Relaxed structures: LaLuTa2O8

Biaxial strain was applied to LaLuTa2O8 in the (001) plane. Positive strain is tensile. Indices refer to the conventional cell of the ordered crystal (C2). The atoms and the rest of the lattice relaxed, so that the only stress is the imposed one.

LaLuTa2O8 (C2), -1% biaxial strain in the (001) plane, relaxed in PBE (VASP):
{"group": "C2", "cell": {"a": 7.032, "b": 11.1, "c": 5.121, "beta": 129.4}, "sites": [["La", "2b", 0, 0.633, 0.5], ["Lu", "2a", 0, 0.3664, 0], ["O", "4c", 0.1374, 0.2115, 0.3877], ["O", "4c", 0.1689, 0.795, 0.929], ["O", "4c", 0.2353, 0.965, 0.4648], ["O", "4c", 0.2422, 0.029, 0.9539], ["Ta", "2a", 0, 0.9019, 0], ["Ta", "2b", 0, 0.0976, 0.5]]}

LaLuTa2O8 (C2), +1% biaxial strain in the (001) plane, relaxed in PBE (VASP):
{"group": "C2", "cell": {"a": 7.174, "b": 11.324, "c": 5.131, "beta": 130.78}, "sites": [["La", "2b", 0, 0.632, 0.5], ["Lu", "2a", 0, 0.3679, 0], ["O", "4c", 0.1403, 0.2095, 0.3917], ["O", "4c", 0.1694, 0.7975, 0.9276], ["O", "4c", 0.2398, 0.9644, 0.4632], ["O", "4c", 0.2436, 0.029, 0.9502], ["Ta", "2a", 0, 0.8985, 0], ["Ta", "2b", 0, 0.101, 0.5]]}

LaLuTa2O8 (C2), +2% biaxial strain in the (001) plane, relaxed in PBE (VASP):
{"group": "C2", "cell": {"a": 7.245, "b": 11.437, "c": 5.146, "beta": 131.56}, "sites": [["La", "2b", 0, 0.6311, 0.5], ["Lu", "2a", 0, 0.3694, 0], ["O", "4c", 0.1422, 0.2089, 0.3937], ["O", "4c", 0.1697, 0.7982, 0.9264], ["O", "4c", 0.2432, 0.9636, 0.4602], ["O", "4c", 0.2453, 0.0292, 0.9457], ["Ta", "2a", 0, 0.8957, 0], ["Ta", "2b", 0, 0.1039, 0.5]]}

LaLuTa2O8 (C2), +2% biaxial strain in the (001) plane, other dimensions held, relaxed in PBE (VASP):
{"group": "C2", "cell": {"a": 7.245, "b": 11.437, "c": 5.166, "beta": 130.63}, "sites": [["La", "2b", 0, 0.6312, 0.5], ["Lu", "2a", 0, 0.3679, 0], ["O", "4c", 0.1396, 0.2079, 0.3905], ["O", "4c", 0.1682, 0.7991, 0.9254], ["O", "4c", 0.2399, 0.9635, 0.4586], ["O", "4c", 0.2439, 0.0302, 0.946], ["Ta", "2a", 0, 0.898, 0], ["Ta", "2b", 0, 0.1015, 0.5]]}
